Relaxed structures: K2MoCl6

Films of K2MoCl6 with (111) faces were cut to different thicknesses. Each has the bulk's composition, and bare surfaces. The in-plane lattice was held at the bulk's, and all atoms relaxed.

The (111) surface of K2MoCl6 (Fm-3m), 5.6 Å film, spin-polarized, relaxed in PBEsol (Quantum ESPRESSO):
9
Lattice="6.8783 0 0 -3.4392 5.9568 0 0 0 15.8074" pbc="T T F"
Cl -1.673 3.005 6.534
Cl 1.673 3.005 6.534
Cl 0 5.904 6.534
K 0 0 6.807
Mo 0 3.971 7.904
K 3.439 1.986 9
Cl 0 2.039 9.274
Cl -1.673 4.937 9.274
Cl 1.673 4.937 9.274

The (111) surface of K2MoCl6 (Fm-3m), 11.2 Å film, spin-polarized, relaxed in PBEsol (Quantum ESPRESSO):
18
Lattice="6.8783 0 0 -3.4392 5.9568 0 0 0 21.4221" pbc="T T F"
Cl -1.684 2.999 6.529
Cl 1.684 2.999 6.529
Cl 0 5.916 6.529
K 0 0 6.803
Mo 0 3.971 7.861
K 3.439 1.986 9.287
Cl 0 2.052 9.263
Cl -1.662 4.931 9.263
Cl 1.662 4.931 9.263
K 0 3.971 12.135
Cl 1.777 1.026 12.159
Cl 5.101 1.026 12.159
Cl 3.439 3.904 12.159
Mo 3.439 1.986 13.561
K 0 0 14.619
Cl 3.439 0.041 14.893
Cl 1.755 2.958 14.893
Cl 5.123 2.958 14.893

The (111) surface of K2MoCl6 (Fm-3m), 16.8 Å film, spin-polarized, relaxed in PBEsol (Quantum ESPRESSO):
27
Lattice="6.8783 0 0 -3.4392 5.9568 0 0 0 27.0368" pbc="T T F"
Cl -1.684 2.999 6.524
Cl 1.684 2.999 6.524
Cl 0 5.915 6.524
K 0 0 6.796
Mo 0 3.971 7.856
K 3.439 1.986 9.284
Cl 0 2.052 9.257
Cl -1.662 4.931 9.257
Cl 1.662 4.931 9.257
K 0 3.971 12.115
Cl 1.768 1.021 12.153
Cl 5.11 1.021 12.153
Cl 3.439 3.915 12.153
Mo 3.439 1.986 13.518
K 0 0 14.922
Cl 3.439 0.056 14.884
Cl 1.768 2.95 14.884
Cl 5.11 2.95 14.884
Cl 0 1.919 17.78
K 3.439 1.986 17.752
Cl -1.777 4.997 17.78
Cl 1.777 4.997 17.78
Mo 0 0 19.181
K 0 3.971 20.241
Cl 1.684 0.972 20.513
Cl 5.195 0.972 20.513
Cl 3.439 4.013 20.513

The (111) surface of K2MoCl6 (Fm-3m), 22.5 Å film, spin-polarized, relaxed in PBEsol (Quantum ESPRESSO):
36
Lattice="6.8783 0 0 -3.4392 5.9568 0 0 0 32.6516" pbc="T T F"
Cl -1.684 2.999 6.519
Cl 1.684 2.999 6.519
Cl 0 5.915 6.519
K 0 0 6.793
Mo 0 3.971 7.851
K 3.439 1.986 9.277
Cl 0 2.052 9.252
Cl -1.662 4.931 9.252
Cl 1.662 4.931 9.252
Cl 1.768 1.021 12.149
Cl 5.11 1.021 12.149
Cl 3.439 3.915 12.149
K 0 3.971 12.106
Mo 3.439 1.986 13.515
K 0 0 14.918
Cl 3.439 0.056 14.879
Cl 1.768 2.951 14.879
Cl 5.11 2.951 14.879
K 3.439 1.986 17.734
Cl 0 1.93 17.772
Cl -1.768 4.992 17.772
Cl 1.768 4.992 17.772
Mo 0 0 19.137
Cl 1.671 0.965 20.503
Cl 5.207 0.965 20.503
K 0 3.971 20.546
Cl 3.439 4.027 20.503
K 0 0 23.375
Cl -1.662 3.012 23.399
Cl 1.662 3.012 23.399
Cl 0 5.89 23.399
Mo 0 3.971 24.801
K 3.439 1.986 25.858
Cl 0 2.027 26.133
Cl -1.684 4.943 26.133
Cl 1.684 4.943 26.133
